Relaxed structures: CaAu2GaAl

The outermost plane of Al on both faces of a (100) film of CaAu2GaAl was replaced by Mg, Zn or In. The film has 20 atoms in its cell. They relaxed, at the in-plane lattice that an earlier step gave it.

A (100) film of CaAu2GaAl, about 8 Å thick, relaxed in PBEsol:
20
Lattice="11.6604 0 0 0 4.135 0 0 0 19.2179" pbc="T T F"
Ga 2.871 0 6.348
Al 8.809 0 6.493
Au 1.362 2.067 6.605
Au 10.265 2.067 6.557
Ca 5.864 2.067 6.724
Au 4.447 0 8.464
Au 7.196 0 8.52
Ca 11.652 0 8.595
Al 2.887 2.067 8.607
Ga 8.778 2.067 8.657
Ga 2.948 0 10.561
Al 8.717 0 10.611
Ca 5.822 2.067 10.623
Au 1.366 2.067 10.698
Au 10.277 2.067 10.754
Ca 0.034 0 12.494
Au 7.192 0 12.613
Au 4.435 0 12.661
Al 2.979 2.067 12.725
Ga 8.701 2.067 12.87

A (100) film of CaAu2GaAl, about 8 Å thick, with Mg for the outermost Al, relaxed in PBEsol:
20
Lattice="11.6604 0 0 0 4.135 0 0 0 19.5217" pbc="T T F"
Mg 8.851 0 6.469
Ga 3.04 0 6.58
Au 1.586 2.067 6.823
Au 10.552 2.067 6.809
Ca 5.455 2.067 6.9
Au 7.052 0 8.499
Ga 8.623 2.067 8.514
Ca 0.124 0 8.788
Au 4.351 0 8.937
Al 2.838 2.067 9.013
Al 8.668 0 10.508
Au 10.181 2.067 10.585
Ca 5.954 2.067 10.734
Ga 2.793 0 11.008
Au 1.222 2.067 11.023
Ca 11.285 0 12.621
Au 4.721 0 12.712
Au 7.417 0 12.698
Ga 8.87 2.067 12.941
Mg 3.021 2.067 13.053

A (100) film of CaAu2GaAl, about 8 Å thick, with Zn for the outermost Al, relaxed in PBEsol:
20
Lattice="11.6604 0 0 0 4.135 0 0 0 19.5217" pbc="T T F"
Ga 3.04 0 6.573
Zn 8.976 0 6.811
Au 1.57 2.067 6.795
Au 10.517 2.067 6.823
Ca 5.497 2.067 6.92
Au 7.023 0 8.55
Ga 8.581 2.067 8.551
Ca 0.106 0 8.738
Au 4.335 0 8.926
Al 2.825 2.067 8.972
Al 8.656 0 10.549
Au 10.166 2.067 10.596
Ca 5.936 2.067 10.783
Ga 2.751 0 10.971
Au 1.192 2.067 10.972
Ca 11.328 0 12.601
Au 4.687 0 12.699
Au 7.4 0 12.726
Zn 3.146 2.067 12.711
Ga 8.871 2.067 12.948

A (100) film of CaAu2GaAl, about 8 Å thick, with In for the outermost Al, relaxed in PBEsol:
20
Lattice="11.6604 0 0 0 4.135 0 0 0 19.5217" pbc="T T F"
In 8.625 0 6.173
Ga 2.957 0 6.481
Au 10.393 2.067 6.727
Au 1.469 2.067 6.765
Ca 5.739 2.067 6.863
Ca 0.005 0 8.724
Au 4.439 0 8.691
Au 7.171 0 8.673
Ga 8.772 2.067 8.708
Al 2.902 2.067 8.824
Al 8.732 0 10.698
Ga 2.942 0 10.814
Au 1.34 2.067 10.849
Ca 5.835 2.067 10.797
Au 10.269 2.067 10.83
Ca 11.57 0 12.658
Au 4.563 0 12.795
Au 7.299 0 12.757
Ga 8.788 2.067 13.041
In 2.795 2.067 13.349
